Monoclinic TaB3 from first principles

TaB3 was modelled from VB3 (C2/m) by replacing V by Ta.

We optimised the atoms and lattice with plane-wave r2SCAN, keeping the symmetry. For comparison we relaxed it with PBEsol and the machine-learned potential PET-OMat-S.

Computing times, on virtual CPUs of a shared AMD EPYC server
Method | k-points | One run
r2SCAN | 13×13×7 | 1.7 min on 1 CPU
PBEsol | 13×13×7 | 76 s on 1 CPU
r2SCAN+rVV10 | 13×13×7 | 67 s on 1 CPU
HSE06 | 11×11×6 | 61 s on 6 CPUs
HSE03+SOC | 11×11×6 | 2.2 min on 16 CPUs
PET-OMat-S | n/a | under 1 s on 1 CPU
One run is the wall time to compute the 8-atom cell from scratch, at fixed geometry with those k-points, plus any analysis of its bands, orbitals and charges, which differs between methods.

The cell's proportions changed by 33% as it relaxed. The resistivity is only the part that phonons cause in a perfect, ordered crystal, by the Boltzmann equation with harmonic phonons and no thermal expansion. In tests, half of 74 compounds measured 1.1 to 2 times r2SCAN's value, or 1.2 to 2.1 times PBEsol's, in part from their defects. A quarter measured more, carbides often several times as much, and a few about a third less than was computed. Spin-orbit coupling is left out, and can matter with Ta: in tests with Ta, W, Re, Ir and Pt, leaving it out put the resistivity 4 to 36% low. The mean over directions is the inverse of the mean conductivity, and is near a polycrystal's value.

Method | Formation energy (eV/atom) | Volume per atom (Å³) | Resistivity from phonons at 300 K (mean over directions), in μΩ cm | Bulk modulus (GPa)
r2SCAN | −0.469 | 9.83 | 17.5 | n/a
PBEsol | −0.449 | 9.73 | 16.8 | 252
PET-OMat-S | −0.383 | 9.85 | n/a | 212

It has no band gap in r2SCAN, and the states at the Fermi level are mainly Ta d and B p. It has none in HSE06 or HSE03+SOC either.

At 0 K, r2SCAN finds no imaginary vibration in a supercell of 400 atoms.

{"space_group": "C2/m (No. 12)", "abc_angstrom": [8.391, 3.032, 6.203], "angles": [90, 94.76, 90], "sites": [["B", "4i", 0.1167, 0, 0.7801], ["B", "4i", 0.2305, 0, 0.5555], ["B", "4i", 0.4448, 0, 0.1222], ["Ta", "4i", 0.1627, 0, 0.1708]]}